Relaxed structures: MgCdZn2Te4

One point defect at a time was put into MgCdZn2Te4: Mg vacancy; Cd-on-Te antisite (next to 2 Cd and 2 Zn); Te vacancy (next to 2 Mg and 2 Zn). The perfect cell has 32 atoms. Its lattice was held, and the atoms relaxed.

MgCdZn2Te4 (P-4m2), relaxed in PBE:
{"group": "P-4m2", "cell": {"a": 4.493, "c": 12.823}, "sites": [["Cd", "1b", 0.5, 0.5, 0], ["Mg", "1c", 0.5, 0.5, 0.5], ["Te", "2g", 0, 0.5, 0.1359], ["Te", "2g", 0, 0.5, 0.631], ["Zn", "2e", 0, 0, 0.252]]}

A neutral Mg vacancy in MgCdZn2Te4 (P-4m2), 32-atom cell, relaxed in PBE:
{"group": "I-4m2", "cell": {"a": 8.986, "c": 25.647}, "sites": [["Cd", "2a", 0, 0, 0], ["Cd", "2b", 0, 0, 0.5], ["Cd", "4f", 0, 0.5, 0.5009], ["Mg", "2d", 0, 0.5, 0.75], ["Mg", "4e", 0, 0, 0.2484], ["Te", "8i", 0, 0.2484, 0.9309], ["Te", "8i", 0, 0.249, 0.6843], ["Te", "8i", 0, 0.2507, 0.4319], ["Te", "8i", 0, 0.2642, 0.1881], ["Zn", "16j", 0.2422, 0.2512, 0.1286]]}

A neutral Cd-on-Te antisite (next to 2 Cd and 2 Zn) in MgCdZn2Te4 (P-4m2), 32-atom cell, relaxed in PBE:
32
Lattice="0 8.9862 0 -8.9862 0 0 4.4931 4.4931 12.8234" pbc="T T T"
Cd -6.713 6.74 0.002
Cd -2.273 6.74 0.002
Te 0 6.74 1.692
Te -4.493 2.247 1.781
Cd 0 2.247 1.839
Te -4.493 6.74 1.76
Zn 0 4.563 3.169
Zn 0 8.917 3.169
Zn -4.493 4.517 3.279
Zn -4.493 8.962 3.279
Te -6.746 4.502 4.736
Te -2.24 4.502 4.736
Te -6.746 8.977 4.736
Te -2.24 8.977 4.736
Mg -6.738 2.247 6.4
Mg -2.249 2.247 6.4
Mg -6.719 6.74 6.425
Mg -2.267 6.74 6.425
Te -4.493 6.74 8.128
Te 0 6.74 8.082
Te -4.493 11.233 8.089
Te 0 11.233 8.08
Zn -4.493 4.484 9.593
Zn 0 4.498 9.571
Zn -4.493 8.995 9.593
Zn 0 8.981 9.571
Te -2.244 4.483 11.077
Te 2.244 4.483 11.077
Te -2.244 8.996 11.077
Te 2.244 8.996 11.077
Cd -2.201 6.74 12.795
Cd 2.201 6.74 12.795

A neutral Te vacancy (next to 2 Mg and 2 Zn) in MgCdZn2Te4 (P-4m2), 32-atom cell, relaxed in PBE:
31
Lattice="0 8.9862 0 -8.9862 0 0 4.4931 4.4931 12.8234" pbc="T T T"
Cd -2.12 2.241 0.076
Cd -2.116 6.746 0.079
Te -4.509 2.27 1.696
Te -4.508 6.715 1.697
Te 0.067 2.097 1.917
Te 0.07 6.896 1.921
Zn -3.876 8.986 2.854
Zn 0.058 4.496 3.06
Zn -4.46 4.493 3.298
Zn 0.707 9.001 4.185
Te -6.762 4.489 4.722
Te -2.2 4.492 4.709
Te -2.133 8.987 4.788
Mg 2.018 6.908 6.229
Mg 2.01 11.037 6.209
Mg -2.372 2.265 6.409
Mg -2.369 6.72 6.406
Te -4.697 6.786 7.964
Te -4.705 11.183 7.958
Te -0.091 6.766 8.078
Te -0.089 11.207 8.075
Zn -4.659 4.489 9.462
Zn -4.567 8.988 9.546
Zn -0.035 4.492 9.575
Zn -0.043 8.99 9.638
Te -2.361 4.491 10.966
Te 2.196 4.492 11.1
Te -2.324 8.987 11.077
Te 2.237 8.988 11.132
Cd -2.374 6.7 12.802
Cd -2.374 11.272 12.805
